Relaxed structures: ScPb2TaO6

In ScPb2TaO6, every Ta atom was replaced by Sb or Bi. Each began in the structure of ScPb2TaO6, and the atoms and the lattice relaxed within its symmetry.

ScPb2SbO6 (Fm-3m), unstable to distortion according to a learned potential, relaxed in PBEsol (VASP):
{"group": "Fm-3m", "cell": {"a": 8.093}, "sites": [["O", "24e", 0, 0, 0.2554], ["Pb", "8c", 0.25, 0.25, 0.25], ["Sb", "4b", 0, 0, 0.5], ["Sc", "4a", 0, 0, 0]]}

ScPb2BiO6 (Fm-3m), unstable to distortion according to a learned potential, relaxed in PBEsol (VASP):
{"group": "Fm-3m", "cell": {"a": 8.256}, "sites": [["Bi", "4b", 0, 0, 0.5], ["O", "24e", 0, 0, 0.2491], ["Pb", "8c", 0.25, 0.25, 0.25], ["Sc", "4a", 0, 0, 0]]}

ScPb2BiO6 (Fm-3m), held on the lattice of ScPb2TaO6, relaxed in PBEsol (VASP):
{"group": "Fm-3m", "cell": {"a": 8.109}, "sites": [["Bi", "4b", 0, 0, 0.5], ["O", "24e", 0, 0, 0.2486], ["Pb", "8c", 0.25, 0.25, 0.25], ["Sc", "4a", 0, 0, 0]]}
